Computed properties of AgBiMo2O8 (I-4)

This crystal was derived from AgBiCr2O8 (I-4) by replacing Cr by Mo.

Quantum ESPRESSO relaxed the cell in PBE, with GBRV 1.5 ultrasoft PBE pseudopotentials, cutoffs of 50 Ry for the orbitals and 400 Ry for the density, and Gaussian smearing of 0.02 eV. That geometry also served for the hybrid HSEsol (VASP) and r2SCAN (VASP). A copy was also relaxed with the machine-learned potential MACE-MPA-0.

Computing times, on virtual CPUs of a shared server
Method | k-points | One run
PBE (Quantum ESPRESSO) | 6×6×6 | 2.1 min on 8 CPUs
r2SCAN (VASP) | 6×6×6 | not given
HSEsol (VASP) | 3×3×3 | not given
MACE-MPA-0 | n/a | under 1 s on 1 CPU
One run is the wall time to compute the 12-atom cell from scratch, at fixed geometry with those k-points, plus any analysis of its bands, orbitals and charges, which differs between methods.

The HSEsol k-mesh misses a band edge, which was reached by a step of 0.24 eV along the PBE bands. Spin-orbit coupling is left out of the properties listed below, though the crystal holds Bi. In PBE, the conduction edge lies off the points of symmetry and was only roughly located, which at times puts the electron mass 10% or more off.

{"space_group": "I-4 (No. 82)", "abc_angstrom": [5.343, 5.343, 11.697], "angles": [90, 90, 90], "sites": [["O", "8g", 0.3606, 0.2389, 0.1634], ["O", "8g", 0.1535, 0.7597, 0.0805], ["Mo", "2d", 0.5, 0, 0.25], ["Mo", "2a", 0, 0, 0], ["Ag", "2c", 0, 0.5, 0.25], ["Bi", "2b", 0, 0, 0.5]]}

Ag has 8 O at 2.56 to 2.59 Å; Bi has 8 O at 2.48 to 2.50 Å; Mo has 4 O at 1.79 Å.

Property | Method and value
Band gap (eV) | PBE gives 2.14, HSEsol gives 3.42, r2SCAN gives 2.35
Formation energy (eV/atom) | PBE gives −1.635
Volume per atom (Å³) | PBE gives 13.91, MACE-MPA-0 gives 14.05
Harmonic-mean electron mass (m_e) | PBE gives 1.564, r2SCAN gives 1.520

In PBE the gap is indirect; the valence edge is mainly Ag d and O p.

At 0 K, MACE-MPA-0 finds it unstable, with imaginary vibration at the zone centre (down to 42i cm⁻¹).